Crystal record: Gd2Pd6Ga3Al15 (R32)

The starting structure is that of GdNi3Al9 (R32), with the Al on one of its sites replaced by Ga, and Ni replaced by Pd.

VASP relaxed the atoms and the lattice in PBE+U, with PBE PAW potentials (Al, Ga_d, Pd, Gd), a 520 eV cutoff, Gaussian smearing of 0.1 eV, U = 6 eV on Gd f and 4×4×4 k-points along the computed cell's own vectors. The spins are collinear and spin–orbit coupling is left out, so no moment has an orbital part. An atom's moment is the part within a sphere round it, so the atoms' moments needn't add up to the cell's. In a test, a search of spin orders like the one below ended with antiparallel spins for three in four known antiferromagnets, and with parallel ones for seven in eight ferromagnets.

Computing times, on virtual CPUs of a shared Intel Xeon server
Method | k-points | Work | Runs | Total CPU time
PBE+U (VASP) | 4×4×4 | 1 cell of 26 atoms, relaxed | 4 | 5.7 h
A total includes any relaxation, mostly from another method's geometry, and further runs for band edges, spin states, other properties or references, whose cells and meshes can differ.

The PBE+U formation energy is against the pure elements, each relaxed by the same method, and has no fitted corrections. In a test on known compounds, such values lay typically 0.05 eV per atom from measured enthalpies, and over 0.18 in one case of ten. It doesn't show whether the crystal is stable against other compounds.

The crystal is trigonal (R32). Its 26-atom cell in fractional coordinates:
a, b, c = 7.527, 7.527, 10.473 Å; α, β, γ = 90°, 111.06°, 120°
Al 0.1002 0.0501 0.1503
Al 0.7957 0.2957 0.5
Al 0.199 0.7633 0.3075
Al 0.8719 0.1086 0.3075
Al 0.7689 0.3845 0.1534
Al 0.2311 0.6155 0.8466
Al 0.4558 0.8914 0.6925
Al 0.1281 0.2367 0.6925
Al 0 0.7043 0.5
Al 0.5442 0.4356 0.3075
Al 0.8998 0.9499 0.8497
Al 0.2043 0.5 0.5
Al 0.4323 0.7162 0.1485
Al 0.5677 0.2838 0.8515
Al 0.801 0.5644 0.6925
Ga 0.3328 0 0
Ga 0.6672 0.6672 0
Ga 0 0.3328 0
Pd 0.5027 0.5808 0.7426
Pd 0.8207 0.2399 0.7426
Pd 0.4973 0.078 0.2574
Pd 0.1793 0.4192 0.2574
Pd 0.8381 0.7601 0.2574
Pd 0.1619 0.922 0.7426
Gd 0.3338 0.1669 0.5007
Gd 0.6662 0.8331 0.4993

Spin moments in μB, in the same order of atoms:
PBE+U: 0.00 0.00 0.00 0.00 0.00 0.00 0.00 0.00 0.00 0.00 0.00 0.00 0.00 0.00 0.00 0.00 0.00 0.00 0.00 0.00 0.00 0.00 0.00 0.00 6.94 −6.94

Net spin moment of the 26-atom cell: PBE+U gives 0.00 μB
Formation energy: PBE+U gives −0.602 eV/atom
Volume: PBE+U gives 17.98 Å³ per atom

In PBE+U the state given has antiparallel spins that cancel, and no gap or one of under 0.1 eV. Its spins started with sizes of 7 μB on Gd. The crystal was first relaxed from a start with parallel spins, and one other pattern of signs was then tried at that geometry. That lay 5 meV per atom of Gd below the first state, so it was relaxed in its turn and is the one given. The first had parallel spins, with a net moment of 14.28 μB for this cell. So small a difference leaves the true order open. The relaxation kept the symmetry of the atoms and their starting spins. Any distortions of under 0.02 Å were then averaged out.